Relaxed structures: MoN2

Biaxial strain was applied to MoN2 in the (0001) plane. Positive strain is tensile. The atoms and the rest of the lattice relaxed, so that the only stress is the imposed one.

MoN2 (P-6m2), relaxed in rVV10 (Quantum ESPRESSO):
{"group": "P-6m2", "cell": {"a": 2.941, "c": 3.915}, "sites": [["Mo", "1a", 0, 0, 0], ["N", "2h", "1/3", "2/3", 0.3208]]}

MoN2 (P-6m2), relaxed in OFR2 (VASP):
{"group": "P-6m2", "cell": {"a": 2.902, "c": 3.889}, "sites": [["Mo", "1a", 0, 0, 0], ["N", "2h", "1/3", "2/3", 0.3186]]}

MoN2 (P-6m2), relaxed in B1WC (VASP):
{"group": "P-6m2", "cell": {"a": 2.876, "c": 3.851}, "sites": [["Mo", "1a", 0, 0, 0], ["N", "2h", "1/3", "2/3", 0.3202]]}

MoN2 (P-6m2), -1% biaxial strain in the (0001) plane, relaxed in r2SCAN (VASP):
{"group": "P-6m2", "cell": {"a": 2.88, "c": 3.896}, "sites": [["Mo", "1a", 0, 0, 0], ["N", "2h", "1/3", "2/3", 0.3214]]}

MoN2 (P-6m2), -1% biaxial strain in the (0001) plane, relaxed in PBEsol (VASP):
{"group": "P-6m2", "cell": {"a": 2.858, "c": 3.89}, "sites": [["Mo", "1a", 0, 0, 0], ["N", "2h", "1/3", "2/3", 0.3217]]}

MoN2 (P-6m2), -1% biaxial strain in the (0001) plane, relaxed in rVV10 (Quantum ESPRESSO):
{"group": "P-6m2", "cell": {"a": 2.912, "c": 3.93}, "sites": [["Mo", "1a", 0, 0, 0], ["N", "2h", "1/3", "2/3", 0.3218]]}

MoN2 (P-6m2), -1% biaxial strain in the (0001) plane, relaxed in OFR2 (VASP):
{"group": "P-6m2", "cell": {"a": 2.873, "c": 3.904}, "sites": [["Mo", "1a", 0, 0, 0], ["N", "2h", "1/3", "2/3", 0.3198]]}

MoN2 (P-6m2), -1% biaxial strain in the (0001) plane, relaxed in B1WC (VASP):
{"group": "P-6m2", "cell": {"a": 2.848, "c": 3.867}, "sites": [["Mo", "1a", 0, 0, 0], ["N", "2h", "1/3", "2/3", 0.3213]]}

MoN2 (P-6m2), -2% biaxial strain in the (0001) plane, relaxed in r2SCAN (VASP):
{"group": "P-6m2", "cell": {"a": 2.851, "c": 3.912}, "sites": [["Mo", "1a", 0, 0, 0], ["N", "2h", "1/3", "2/3", 0.3225]]}

MoN2 (P-6m2), -2% biaxial strain in the (0001) plane, relaxed in PBEsol (VASP):
{"group": "P-6m2", "cell": {"a": 2.829, "c": 3.907}, "sites": [["Mo", "1a", 0, 0, 0], ["N", "2h", "1/3", "2/3", 0.3229]]}

MoN2 (P-6m2), -2% biaxial strain in the (0001) plane, relaxed in rVV10 (Quantum ESPRESSO):
{"group": "P-6m2", "cell": {"a": 2.882, "c": 3.946}, "sites": [["Mo", "1a", 0, 0, 0], ["N", "2h", "1/3", "2/3", 0.3229]]}

MoN2 (P-6m2), -2% biaxial strain in the (0001) plane, relaxed in OFR2 (VASP):
{"group": "P-6m2", "cell": {"a": 2.844, "c": 3.921}, "sites": [["Mo", "1a", 0, 0, 0], ["N", "2h", "1/3", "2/3", 0.3209]]}

MoN2 (P-6m2), -2% biaxial strain in the (0001) plane, relaxed in B1WC (VASP):
{"group": "P-6m2", "cell": {"a": 2.819, "c": 3.883}, "sites": [["Mo", "1a", 0, 0, 0], ["N", "2h", "1/3", "2/3", 0.3224]]}

MoN2 (P-6m2), -3% biaxial strain in the (0001) plane, relaxed in r2SCAN (VASP):
{"group": "P-6m2", "cell": {"a": 2.822, "c": 3.928}, "sites": [["Mo", "1a", 0, 0, 0], ["N", "2h", "1/3", "2/3", 0.3237]]}

MoN2 (P-6m2), -3% biaxial strain in the (0001) plane, relaxed in PBEsol (VASP):
{"group": "P-6m2", "cell": {"a": 2.8, "c": 3.924}, "sites": [["Mo", "1a", 0, 0, 0], ["N", "2h", "1/3", "2/3", 0.3241]]}

MoN2 (P-6m2), -3% biaxial strain in the (0001) plane, relaxed in rVV10 (Quantum ESPRESSO):
{"group": "P-6m2", "cell": {"a": 2.853, "c": 3.962}, "sites": [["Mo", "1a", 0, 0, 0], ["N", "2h", "1/3", "2/3", 0.324]]}

MoN2 (P-6m2), -3% biaxial strain in the (0001) plane, relaxed in OFR2 (VASP):
{"group": "P-6m2", "cell": {"a": 2.815, "c": 3.938}, "sites": [["Mo", "1a", 0, 0, 0], ["N", "2h", "1/3", "2/3", 0.3222]]}

MoN2 (P-6m2), -3% biaxial strain in the (0001) plane, relaxed in B1WC (VASP):
{"group": "P-6m2", "cell": {"a": 2.79, "c": 3.899}, "sites": [["Mo", "1a", 0, 0, 0], ["N", "2h", "1/3", "2/3", 0.3236]]}

MoN2 (P-6m2), -3% biaxial strain in the (0001) plane, other dimensions held, relaxed in r2SCAN (VASP):
{"group": "P-6m2", "cell": {"a": 2.822, "c": 3.881}, "sites": [["Mo", "1a", 0, 0, 0], ["N", "2h", "1/3", "2/3", 0.3229]]}

MoN2 (P-6m2), -3% biaxial strain in the (0001) plane, other dimensions held, relaxed in PBEsol (VASP):
{"group": "P-6m2", "cell": {"a": 2.8, "c": 3.874}, "sites": [["Mo", "1a", 0, 0, 0], ["N", "2h", "1/3", "2/3", 0.3232]]}

MoN2 (P-6m2), -3% biaxial strain in the (0001) plane, other dimensions held, relaxed in rVV10 (Quantum ESPRESSO):
{"group": "P-6m2", "cell": {"a": 2.853, "c": 3.915}, "sites": [["Mo", "1a", 0, 0, 0], ["N", "2h", "1/3", "2/3", 0.3232]]}

MoN2 (P-6m2), -3% biaxial strain in the (0001) plane, other dimensions held, relaxed in OFR2 (VASP):
{"group": "P-6m2", "cell": {"a": 2.815, "c": 3.889}, "sites": [["Mo", "1a", 0, 0, 0], ["N", "2h", "1/3", "2/3", 0.3214]]}

MoN2 (P-6m2), -3% biaxial strain in the (0001) plane, other dimensions held, relaxed in B1WC (VASP):
{"group": "P-6m2", "cell": {"a": 2.79, "c": 3.851}, "sites": [["Mo", "1a", 0, 0, 0], ["N", "2h", "1/3", "2/3", 0.3228]]}
